H2InFeO4 (Pm)

The starting structure is that of HFeO2 (Cmcm), with 1/2 of the Fe replaced by In in one ordered arrangement.

How was it computed?
VASP relaxed the cell in PBEsol, with PBE PAW potentials (H, O, Fe, In_d), a 520 eV cutoff, Gaussian smearing of 0.1 eV. That geometry also served for the hybrid HSE06 (VASP) and PBE+U (GPAW; U = 4.0 eV on Fe 3d).

Computing times, on virtual CPUs of a shared server
Method | k-points | One run
PBEsol (VASP) | 5×5×4 | not given
PBE+U (GPAW) | 5×5×4 | 5.5 min on 8 CPUs
r2SCAN (GPAW) | 5×5×4 | 9.5 min on 8 CPUs
HSE06 (VASP) | 3×3×2 | not given
One run is the wall time to compute the 16-atom cell from scratch, at fixed geometry with those k-points, plus any analysis of its bands, orbitals and charges, which differs between methods.

To within 0.02 Å, the relaxed crystal has the higher symmetry Amm2. A machine-learned potential finds that this structure, once disturbed, distorts and gains at least 31 meV per atom. In a test of crystals so near a higher symmetry, about one in twenty had stopped over 1 meV per atom short of its minimum. Bulk H2InFeO4 was computed with one antiparallel order, which can lower its symmetry. At its relaxed geometry under PBEsol, the parallel order ends about 270 meV per magnetic atom higher, and no other order was tried.

Where are the atoms?
data_H2InFeO4
_symmetry_space_group_name_H-M 'Pm'
_symmetry_Int_Tables_number 6
_cell_length_a 3.229
_cell_length_b 3.875
_cell_length_c 6.461
_cell_angle_alpha 90
_cell_angle_beta 104.47
_cell_angle_gamma 90
loop_
_atom_site_label
_atom_site_fract_x
_atom_site_fract_y
_atom_site_fract_z
H1 0.9911 0.2304 0.9823
O1 0.7253 0 0.4511
O2 0.3016 0.5 0.6035
O3 0.9368 0 0.874
O4 0.0577 0.5 0.1148
Fe1 0.3293 0 0.6586
In1 0.667 0.5 0.3334

What does the calculation predict?
Property | Method and value
Band gap (eV) | PBEsol gives 0.75, HSE06 gives 3.46, PBE+U gives 2.50
Formation energy (eV/atom) | PBEsol gives −1.295
Volume per atom (Å³) | PBEsol gives 9.78

In PBEsol the gap is indirect; the valence edge is mainly Fe d and O p; the conduction edge is mainly Fe d. In Quantum ESPRESSO, PBEsol gives a band gap of 0.87 eV.